Cubic Y3PbS4 from first principles

Y3PbS4 was derived from YS (Fm-3m) by replacing 25% of the Y by Pb in an ordered pattern.

How was it computed?
We optimised the atoms and lattice with plane-wave PBEsol in VASP, keeping the symmetry. For comparison we relaxed it with the machine-learned potential PET-OMAD-S.

Computing times, on virtual CPUs of a shared server
Method | k-points | One run
PBEsol (VASP) | 7×7×7 | 55 s on 1 CPU
PET-OMAD-S | n/a | under 1 s on 1 CPU
One run is the wall time to compute the 8-atom cell from scratch, at fixed geometry with those k-points, plus any analysis of its bands, orbitals and charges, which differs between methods.

The formation energy's elemental references include the S8 molecule. The thermal expansion is from quasi-harmonic theory to first order, for the perfect crystal. Against 85 measured crystals, PBEsol's mean coefficient was typically 8% off in insulators and 12% in metals, mostly too low, and one time in ten a quarter off or more. The phonons were computed in supercells, with k-meshes of their own and a smearing of 0.3 eV. The heat capacity is that of harmonic phonons and any free electrons at the static lattice, with the work of expansion. Against 97 measured crystals, PBEsol's heat capacity was typically 1.5% off, and one time in ten 5% or more.

What does the calculation predict?
Method | Formation energy (eV/atom) | Volume per atom (Å³) | Mean linear thermal expansion coefficient at 300 K (10⁻⁶/K) | Heat capacity at constant pressure at 300 K (J/(K·mol of atoms))
PBEsol | −1.641 | 21.66 | 14.1 | 24.3
PET-OMAD-S | −1.652 | 21.69 | n/a | n/a

It has no band gap in PBEsol, and the states at the Fermi level are mainly Y d.

What is known of its stability?
At 0 K, PBEsol finds no imaginary vibration at the zone centre, though PET-OMAD-S finds a vibration that is very soft or unstable. Its PBEsol energy of mixing from YS and PbS in the Fm-3m structure is +105 meV/atom.

Where are the atoms?
data_Y3PbS4
_symmetry_space_group_name_H-M 'Pm-3m'
_symmetry_Int_Tables_number 221
_cell_length_a 5.575
_cell_length_b 5.575
_cell_length_c 5.575
_cell_angle_alpha 90
_cell_angle_beta 90
_cell_angle_gamma 90
loop_
_atom_site_label
_atom_site_fract_x
_atom_site_fract_y
_atom_site_fract_z
S1 0 0 0
S2 0 0.5 0.5
Pb1 0.5 0.5 0.5
Y1 0 0 0.5